Relaxed structures: CaAuSb

In CaAuSb, every Sb atom was replaced by P or As. Each began in the structure of CaAuSb, and the atoms and the lattice relaxed within its symmetry.

CaAuSb (P63mc), relaxed in LDA (GPAW):
{"group": "P6_3mc", "cell": {"a": 4.608, "c": 7.479}, "sites": [["Au", "2b", "1/3", "2/3", 0.1894], ["Ca", "2a", 0, 0, 0.0002], ["Sb", "2b", "1/3", "2/3", 0.7836]]}

CaAuSb (P63mc), relaxed in BEEF-vdW (VASP):
{"group": "P6_3mc", "cell": {"a": 4.743, "c": 8.098}, "sites": [["Au", "2b", "1/3", "2/3", 0.2065], ["Ca", "2a", 0, 0, 0.4977], ["Sb", "2b", "1/3", "2/3", 0.769]]}

CaAuSb (P63mc), relaxed in rSCAN (GPAW):
{"group": "P6_3mc", "cell": {"a": 4.659, "c": 8.052}, "sites": [["Au", "2b", "1/3", "2/3", 0.2088], ["Ca", "2a", 0, 0, 0.4974], ["Sb", "2b", "1/3", "2/3", 0.767]]}

CaAuP (P63/mmc), relaxed in PBEsol (VASP):
{"group": "P6_3/mmc", "cell": {"a": 4.23, "c": 7.849}, "sites": [["Au", "2d", "1/3", "2/3", 0.75], ["Ca", "2a", 0, 0, 0], ["P", "2c", "1/3", "2/3", 0.25]]}

CaAuP (P63/mmc), relaxed in LDA (GPAW):
{"group": "P6_3/mmc", "cell": {"a": 4.208, "c": 7.731}, "sites": [["Au", "2d", "1/3", "2/3", 0.75], ["Ca", "2a", 0, 0, 0], ["P", "2c", "1/3", "2/3", 0.25]]}

CaAuP (P63/mmc), relaxed in BEEF-vdW (VASP):
{"group": "P6_3/mmc", "cell": {"a": 4.334, "c": 7.991}, "sites": [["Au", "2d", "1/3", "2/3", 0.75], ["Ca", "2a", 0, 0, 0], ["P", "2c", "1/3", "2/3", 0.25]]}

CaAuP (P63/mmc), relaxed in rSCAN (GPAW):
{"group": "P6_3/mmc", "cell": {"a": 4.279, "c": 7.926}, "sites": [["Au", "2d", "1/3", "2/3", 0.75], ["Ca", "2a", 0, 0, 0], ["P", "2c", "1/3", "2/3", 0.25]]}

CaAuAs (P63mc), relaxed in LDA (GPAW):
{"group": "P6_3mc", "cell": {"a": 4.36, "c": 7.611}, "sites": [["As", "2b", "1/3", "2/3", 0.7646], ["Au", "2b", "1/3", "2/3", 0.2199], ["Ca", "2a", 0, 0, 0.4888]]}

CaAuAs (P63mc), held on the lattice of CaAuSb, relaxed in PBEsol (VASP):
{"group": "P6_3mc", "cell": {"a": 4.65, "c": 7.611}, "sites": [["As", "2b", "1/3", "2/3", 0.7651], ["Au", "2b", "1/3", "2/3", 0.2194], ["Ca", "2a", 0, 0, 0.4887]]}

CaAuAs (P63mc), held on the lattice of CaAuSb, relaxed in LDA (GPAW):
{"group": "P6_3mc", "cell": {"a": 4.608, "c": 7.478}, "sites": [["As", "2b", "1/3", "2/3", 0.7724], ["Au", "2b", "1/3", "2/3", 0.2125], ["Ca", "2a", 0, 0, 0.4882]]}
